HfZrCr3N5 (Imm2)

This crystal was derived from HfZrTi3N5 (Imm2; itself made from TiN by substitution) by replacing Ti by Cr.

How was it computed?
VASP relaxed the cell in PBE, with PBE PAW potentials (N, Cr_pv, Zr_sv, Hf_pv), a 520 eV cutoff, Gaussian smearing of 0.1 eV. A copy was also relaxed with the machine-learned potential PET-OMat-S.

Computing times, on virtual CPUs of a shared server
Method | k-points | One run
PBE (VASP) | 9×9×9 | 4.4 min on 8 CPUs
rSCAN (VASP) | 9×9×9 | 12 min on 8 CPUs
PET-OMat-S | n/a | under 1 s on 1 CPU
One run is the wall time to compute the 10-atom cell from scratch, at fixed geometry with those k-points, plus any analysis of its bands, orbitals and charges, which differs between methods.

The density of states is a broadened average over interpolated bands, and can be 20% or more from the value at the Fermi level itself. The spins were started parallel, and another order may lie lower.

Where are the atoms?
Orthorhombic, Imm2 (No. 44), with a = 3.110 Å, b = 4.393 Å, c = 15.036 Å
N 2b (1/2, 0, 0.4995), 2b (1/2, 0, 0.0931), 2b (0, 1/2, 0.1956), 2b (1/2, 0, 0.3014), 2b (0, 1/2, 0.4107)
Cr 2a (0, 0, 0.9995), 2a (0, 0, 0.5967), 2a (0, 0, 0.4027)
Zr 2a (0, 0, 0.8084)
Hf 2a (0, 0, 0.1923)

What is known of its stability?
At 0 K, PET-OMat-S finds it unstable, with imaginary vibration at the zone centre (down to 92i cm⁻¹).

What does the calculation predict?
Method | Formation energy (eV/atom) | Spin moment per atom (μB) | Volume per atom (Å³) | Density of states at E_F (states/eV per atom)
PBE | −0.935 | 0.78 | 10.27 | 0.30
PET-OMat-S | −0.966 | n/a | 10.22 | n/a

It has no band gap in PBE, and the states at the Fermi level are mainly Cr d.